CsCuI3 (C2221)

CsCuI3 was modelled from CsCuBr3 (C2221) by replacing Br by I.

How was it computed?
Structure relaxed by PBEsol in the program VASP. Relaxed separately: the machine-learned potential MACE-MPA-0.

Computing times, on virtual CPUs of a shared server
Method | k-points | One run
PBEsol (VASP) | 5×5×3 | not given
rSCAN (GPAW) | 5×5×3 | 40 min on 8 CPUs
MACE-MPA-0 | n/a | under 1 s on 1 CPU
One run is the wall time to compute the 20-atom cell from scratch, at fixed geometry with those k-points, plus any analysis of its bands, orbitals and charges, which differs between methods.

Spin-orbit coupling is left out of the properties listed below, though the crystal holds I. The formation energy's elemental references include the I2 molecule.

Where are the atoms?
The crystal is orthorhombic (C2221). Its primitive cell in POSCAR format:
CsCuI3
1.0
0 -3.9813 -6.7305
0 -3.9813 6.7305
-13.4846 0 0
Cu I Cs
4 12 4
Direct
0.6653 0.3517 0.1253
0.3347 0.6483 0.6253
0.3517 0.6653 0.8747
0.6483 0.3347 0.3747
0.9454 0.4728 0.4888
0.0546 0.5272 0.9888
0.492 0.492 0.5
0.508 0.508 0
0.812 0.188 0.25
0.188 0.812 0.75
0.325 0.1755 0.2778
0.675 0.8245 0.7778
0.1755 0.325 0.7222
0.8245 0.675 0.2222
0.4728 0.9454 0.5112
0.5272 0.0546 0.0112
0.0171 0.0171 0
0.9829 0.9829 0.5
0.6747 0.3253 0.75
0.3253 0.6747 0.25

Cu has 6 I at 2.55 to 3.24 Å.

What does the calculation predict?
Property | PBEsol | MACE-MPA-0
Band gap (eV) | 0.13 | n/a
Formation energy (eV/atom) | −0.866 | −0.827
Volume per atom (Å³) | 36.13 | 42.30

What is known of its stability?
At 0 K, MACE-MPA-0 finds a vibration that is very soft or unstable.